Relaxed structures: MgPt3O8

Sheets with different numbers of (0001) layers were taken from layered MgPt3O8, stacked as in the bulk. Each sheet stands free in vacuum, and its atoms and in-plane lattice relaxed.

MgPt3O8 (R-3m), relaxed in LDA (our DFT code):
{"group": "R-3m", "cell": {"a": 6.147, "c": 12.456}, "sites": [["Mg", "3a", 0, 0, 0], ["O", "6c", 0, 0, 0.2563], ["O", "18h", 0.0188, 0.5094, 0.2592], ["Pt", "9e", 0, 0.5, 0]]}

A sheet of MgPt3O8 (R-3m), 1 layer, relaxed in r2SCAN+D3(BJ) (our DFT code):
12
Lattice="6.1608 0 0 -3.0804 5.3354 0 0 0 15.0055" pbc="T T F"
O 3.08 1.778 6.517
O 0 1.873 6.559
O -1.458 4.399 6.559
O 1.458 4.399 6.559
Mg 0 0 7.503
Pt 3.08 0 7.503
Pt -1.54 2.668 7.503
Pt 1.54 2.668 7.503
O 1.622 0.936 8.447
O 4.539 0.936 8.447
O 3.08 3.463 8.447
O 0 3.557 8.488

A sheet of MgPt3O8 (R-3m), 1 layer, relaxed in rVV10 (VASP):
12
Lattice="6.2908 0 0 -3.1454 5.448 0 0 0 15.0055" pbc="T T F"
O 3.145 1.816 6.495
O 0 1.903 6.548
O -1.498 4.497 6.548
O 1.498 4.497 6.548
Mg 0 0 7.503
Pt 3.145 0 7.503
Pt -1.573 2.724 7.503
Pt 1.573 2.724 7.503
O 1.648 0.951 8.458
O 4.643 0.951 8.458
O 3.145 3.545 8.458
O 0 3.632 8.51

A sheet of MgPt3O8 (R-3m), 1 layer, relaxed in LDA (our DFT code):
12
Lattice="6.1305 0 0 -3.0653 5.3092 0 0 0 15.0055" pbc="T T F"
O 3.065 1.77 6.542
O 0 1.866 6.577
O -1.45 4.376 6.577
O 1.45 4.376 6.577
Mg 0 0 7.503
Pt 3.065 0 7.503
Pt -1.533 2.655 7.503
Pt 1.533 2.655 7.503
O 1.616 0.933 8.428
O 4.515 0.933 8.428
O 3.065 3.444 8.428
O 0 3.539 8.464

A sheet of MgPt3O8 (R-3m), 2 layers, relaxed in r2SCAN+D3(BJ) (our DFT code):
24
Lattice="6.1675 0 0 -3.0837 5.3412 0 0 0 19.2484" pbc="T T F"
O 3.084 1.78 6.501
O 0 1.875 6.542
O -1.46 4.404 6.542
O 1.46 4.404 6.542
Mg 0 0 7.491
Pt 3.084 0 7.485
Pt -1.542 2.671 7.485
Pt 1.542 2.671 7.485
O 1.624 0.938 8.423
O 4.543 0.938 8.423
O 3.084 3.466 8.423
O 0 3.561 8.467
O 0 0 10.782
O 3.084 0.095 10.825
O 1.624 2.623 10.825
O 4.543 2.623 10.825
Pt 1.542 0.89 11.763
Pt 4.626 0.89 11.763
Mg 0 3.561 11.757
Pt 3.084 3.561 11.763
O 0 1.686 12.706
O 3.084 1.78 12.748
O -1.624 4.498 12.706
O 1.624 4.498 12.706

A sheet of MgPt3O8 (R-3m), 2 layers, relaxed in rVV10 (VASP):
24
Lattice="6.2996 0 0 -3.1498 5.4556 0 0 0 19.2484" pbc="T T F"
O 3.15 1.819 6.479
O 0 1.905 6.532
O -1.5 4.503 6.532
O 1.5 4.503 6.532
Mg 0 0 7.493
Pt 3.15 0 7.486
Pt -1.575 2.728 7.486
Pt 1.575 2.728 7.486
O 1.652 0.954 8.436
O 4.648 0.954 8.436
O 3.15 3.548 8.436
O 0 3.637 8.492
O 0 0 10.757
O 3.15 0.089 10.812
O 1.652 2.683 10.812
O 4.648 2.683 10.812
Pt 1.575 0.909 11.763
Pt 4.725 0.909 11.763
Mg 0 3.637 11.756
Pt 3.15 3.637 11.763
O 0 1.732 12.716
O -1.65 4.59 12.716
O 1.65 4.59 12.716
O 3.15 1.819 12.77

A sheet of MgPt3O8 (R-3m), 2 layers, relaxed in LDA (our DFT code):
24
Lattice="6.1391 0 0 -3.0695 5.3166 0 0 0 19.2484" pbc="T T F"
O 3.07 1.772 6.587
O 0 1.869 6.622
O -1.451 4.382 6.622
O 1.451 4.382 6.622
Pt 3.07 0 7.547
Pt -1.535 2.658 7.547
Pt 1.535 2.658 7.547
Mg 0 0 7.552
O 1.621 0.936 8.47
O 4.518 0.936 8.47
O 3.07 3.445 8.47
O 0 3.544 8.507
O 0 0 10.742
O 3.07 0.1 10.778
O 1.621 2.608 10.778
O 4.518 2.608 10.778
Pt 1.535 0.886 11.702
Pt 4.604 0.886 11.702
Mg 0 3.544 11.697
Pt 3.07 3.544 11.702
O 0 1.676 12.626
O -1.618 4.479 12.626
O 1.618 4.479 12.626
O 3.07 1.772 12.661
